Magnetic moments of Zr3Co6Ga2 (Im-3m)

The starting structure is that of Ho3Ni6Al2 (Im-3m), with Ni replaced by Co, Al replaced by Ga, and Ho replaced by Zr.

VASP relaxed the atoms and the lattice in PBE, with PBE PAW potentials (Co, Ga_d, Zr_sv), a 520 eV cutoff, Gaussian smearing of 0.1 eV and 5×5×5 k-points along the computed cell's own vectors. The spins are collinear and spin–orbit coupling is left out, so no moment has an orbital part. An atom's moment is the part within a sphere round it, so the atoms' moments needn't add up to the cell's.

Computing times, on virtual CPUs of a shared Intel Xeon server
Method | k-points | Work | Runs | Total CPU time
PBE (VASP) | 5×5×5 | 1 cell of 22 atoms, relaxed | 4 | 5.6 h
A total includes any relaxation, mostly from another method's geometry, and further runs for band edges, spin states, other properties or references, whose cells and meshes can differ.

The PBE formation energy is against the pure elements, each relaxed by the same method, and has no fitted corrections. In a test on known compounds, such values lay typically 0.05 eV per atom from measured enthalpies, and over 0.18 in one case of ten. It doesn't show whether the crystal is stable against other compounds.

The crystal is cubic, Im-3m (No. 229), with a = 8.562 Å. These and the sites are of the conventional cell, and the computed one has 22 atoms.

Element | Site | Position | Spin moment in PBE (μB)
Co | 24h | 0, 0.3493, 0.3493 | 0.00
Ga | 8c | 1/4, 1/4, 1/4 | 0.00
Zr | 12e | 0, 0, 0.2873 | 0.00

Net spin moment of the 22-atom cell: PBE gives 0.00 μB
Formation energy: PBE gives −0.441 eV/atom
Volume: PBE gives 14.27 Å³ per atom

In PBE the state given has no atom with a moment of 0.1 μB or more, and no gap or one of under 0.1 eV. Its spins started with sizes of 2.5 μB on Co. The crystal was first relaxed from a start with parallel spins, and two other patterns of signs were then tried at that geometry. Both ended with much the same moments as the first. An order that wasn't tried may lie lower. The relaxation kept the symmetry of the atoms and their starting spins. Any distortions of under 0.02 Å were then averaged out.